Monoclinic Hf2TiSnO8 from first principles

Hf2TiSnO8 was modelled from HfTiO4 (C2/m; itself made from TiO2 by substitution) by replacing 50% of the Ti by Sn in an ordered pattern.

PBEsol: plane-wave DFT (VASP), gave the structure
HSE03: hybrid DFT (VASP), at the PBEsol geometry
MACE-MPA-0: machine-learned potential, relaxed for itself

Computing times, on virtual CPUs of a shared server
Method | k-points | One run
PBEsol (VASP) | 7×7×4 | 3.1 min on 4 CPUs
mBJ (VASP) | 7×7×4 | 27 min on 4 CPUs
HSE03 (VASP) | 4×4×2 | 15 min on 16 CPUs
MACE-MPA-0 | n/a | under 1 s on 1 CPU
One run is the wall time to compute the 12-atom cell from scratch, at fixed geometry with those k-points, plus any analysis of its bands, orbitals and charges, which differs between methods.

data_Hf2TiSnO8
_symmetry_space_group_name_H-M 'Cm'
_symmetry_Int_Tables_number 8
_cell_length_a 11.052
_cell_length_b 3.92
_cell_length_c 7.814
_cell_angle_alpha 90
_cell_angle_beta 110.59
_cell_angle_gamma 90
loop_
_atom_site_label
_atom_site_fract_x
_atom_site_fract_y
_atom_site_fract_z
O1 0.6672 0 0.7098
O2 0.9234 0 0.0939
O3 0.0747 0 0.9161
O4 0.3206 0 0.7897
O5 0.6866 0 0.218
O6 0.9153 0 0.576
O7 0.0733 0 0.4083
O8 0.3386 0 0.2902
Sn1 0.1167 0 0.6818
Ti1 0.8775 0 0.3082
Hf1 0.1343 0 0.1934
Hf2 0.8718 0 0.8145

Property | PBEsol | HSE03 | MACE-MPA-0
Band gap (eV) | 3.03 | 4.38 | n/a
Formation energy (eV/atom) | −3.017 | n/a | −3.073
Volume per atom (Å³) | 13.21 | n/a | 13.58

In PBEsol the gap is indirect; the valence edge is mainly O p; the conduction edge is mainly Ti d.

At 0 K, MACE-MPA-0 finds it unstable, with imaginary vibration at the zone centre (down to 170i cm⁻¹). Its PBEsol energy of mixing from HfTiO4 and HfSnO4 in the C2/m structure is +12 meV/atom.